Relaxed structures: InSiTe3

The amount of Re in InSiTe3 was varied, by putting it in place of one Si atom in cells of 30 and 20 atoms. In each cell the atoms and the lattice relaxed.

InSiTe3 (P-31m), relaxed in rev-vdW-DF2 (CP2K):
{"group": "P-31m", "cell": {"a": 7.158, "c": 7.192}, "sites": [["In", "2c", "1/3", "2/3", 0], ["Si", "2e", 0, 0, 0.1618], ["Te", "6k", 0, 0.3388, 0.2693]]}

Re substituting for Si in InSiTe3 (P-31m), 16.7% Re, spin-polarized, relaxed in r2SCAN+rVV10 (our DFT code):
{"group": "R3m", "cell": {"a": 12.276, "c": 21.547}, "sites": [["In", "18c", 0.0029, 0.3351, 0.3375], ["Re", "3a", 0, 0, 0.9228], ["Si", "3a", 0, 0, 0.03], ["Si", "3a", 0, 0, 0.2834], ["Si", "3a", 0, 0, 0.3911], ["Si", "3a", 0, 0, 0.6134], ["Si", "3a", 0, 0, 0.7207], ["Te", "9b", 0.0964, 0.5482, 0.5764], ["Te", "9b", 0.1069, 0.5535, 0.2468], ["Te", "9b", 0.1076, 0.5538, 0.9153], ["Te", "9b", 0.2157, 0.1078, 0.0835], ["Te", "9b", 0.2205, 0.441, 0.0919], ["Te", "9b", 0.2213, 0.4426, 0.424]]}

Re substituting for Si in InSiTe3 (P-31m), 16.7% Re, spin-polarized, relaxed in rVV10 (our DFT code):
{"group": "R3m", "cell": {"a": 12.549, "c": 21.263}, "sites": [["In", "18c", 0.0047, 0.3362, 0.3378], ["Re", "3a", 0, 0, 0.9242], ["Si", "3a", 0, 0, 0.035], ["Si", "3a", 0, 0, 0.2804], ["Si", "3a", 0, 0, 0.3913], ["Si", "3a", 0, 0, 0.6112], ["Si", "3a", 0, 0, 0.7214], ["Te", "9b", 0.1002, 0.5501, 0.5733], ["Te", "9b", 0.1088, 0.5544, 0.2429], ["Te", "9b", 0.109, 0.5545, 0.911], ["Te", "9b", 0.2157, 0.1079, 0.0882], ["Te", "9b", 0.2215, 0.443, 0.0943], ["Te", "9b", 0.2221, 0.111, 0.7603]]}

Re substituting for Si in InSiTe3 (P-31m), 25% Re, relaxed in r2SCAN+rVV10 (our DFT code):
{"group": "P31m", "cell": {"a": 7.09, "c": 14.426}, "sites": [["In", "2b", "1/3", "2/3", 0.5006], ["In", "2b", "1/3", "2/3", 0.9845], ["Re", "1a", 0, 0, 0.1006], ["Si", "1a", 0, 0, 0.4212], ["Si", "1a", 0, 0, 0.5815], ["Si", "1a", 0, 0, 0.9398], ["Te", "3c", 0, 0.3391, 0.6319], ["Te", "3c", 0, 0.3483, 0.1292], ["Te", "3c", 0, 0.6618, 0.3694], ["Te", "3c", 0, 0.6729, 0.865]]}

Re substituting for Si in InSiTe3 (P-31m), 25% Re, relaxed in rVV10 (our DFT code):
{"group": "P31m", "cell": {"a": 7.237, "c": 14.327}, "sites": [["In", "2b", "1/3", "2/3", 0.5021], ["In", "2b", "1/3", "2/3", 0.9824], ["Re", "1a", 0, 0, 0.101], ["Si", "1a", 0, 0, 0.4205], ["Si", "1a", 0, 0, 0.5841], ["Si", "1a", 0, 0, 0.9353], ["Te", "3c", 0, 0.3369, 0.6374], ["Te", "3c", 0, 0.3443, 0.1336], ["Te", "3c", 0, 0.6637, 0.3666], ["Te", "3c", 0, 0.6746, 0.8591]]}

Re substituting for Si in InSiTe3 (P-31m), 25% Re, relaxed in rev-vdW-DF2 (CP2K):
{"group": "P31m", "cell": {"a": 7.182, "c": 14.393}, "sites": [["In", "2b", "1/3", "2/3", 0.5015], ["In", "2b", "1/3", "2/3", 0.9826], ["Re", "1a", 0, 0, 0.1016], ["Si", "1a", 0, 0, 0.4213], ["Si", "1a", 0, 0, 0.5831], ["Si", "1a", 0, 0, 0.9387], ["Te", "3c", 0, 0.3389, 0.6361], ["Te", "3c", 0, 0.347, 0.1319], ["Te", "3c", 0, 0.6621, 0.367], ["Te", "3c", 0, 0.6741, 0.8607]]}
